Crystal record: ZnIn2SnN4 (Pm)

ZnIn2SnN4 was built from ZnGa2SnN4 (Pm; itself made from GaAlN2 by substitution) by replacing Ga by In.

The geometry is from r2SCAN (VASP, 520 eV cutoff) under symmetry constraints. Single-point runs followed with the hybrid HSEsol (VASP). Values from PBEsol (VASP) and the machine-learned potential PET-OMAD-S follow a separate relaxation.

Computing times, on virtual CPUs of a shared Intel Xeon server
Method | k-points | One run
r2SCAN (VASP) | 5×8×5 | 5.9 min on 2 CPUs
PBEsol (VASP) | 5×8×5 | 2.9 min on 1 CPU
LAK (VASP) | 5×8×5 | 2.9 min on 6 CPUs
HSEsol (VASP) | 3×5×3 | 2.4 min on 12 CPUs
PET-OMAD-S | n/a | under 1 s on 1 CPU
One run is the wall time to compute the 8-atom cell from scratch, at fixed geometry with those k-points, plus any analysis of its bands, orbitals and charges, which differs between methods.

Monoclinic, Pm (No. 6), with a = 5.616 Å, b = 3.467 Å, c = 6.016 Å, β = 90.1°
N 1a (0.109, 0, 0.665), 1a (0.629, 0, 0.999), 1b (0.111, 1/2, 0.166), 1b (0.633, 1/2, 0.502)
Zn 1b (0.993, 1/2, 0.509)
In 1a (0.495, 0, 0.659), 1b (0.503, 1/2, 0.176)
Sn 1a (0.000, 0, 0.991)

Zn has 4 N at 2.02 to 2.17 Å; In has 4 N at 2.10 to 2.20 Å; Sn has 4 N at 2.06 to 2.12 Å.

At 0 K, PET-OMAD-S finds no imaginary vibration in a supercell of 16 atoms.

Property | r2SCAN | HSEsol | PBEsol | PET-OMAD-S
Band gap (eV) | 0.00 | 0.52 | 0.00 | n/a
Formation energy (eV/atom) | −0.084 | n/a | −0.020 | −0.012
Volume per atom (Å³) | 14.64 | n/a | 14.51 | 14.52
Bulk modulus (GPa) | n/a | n/a | n/a | 133

It has no band gap in r2SCAN.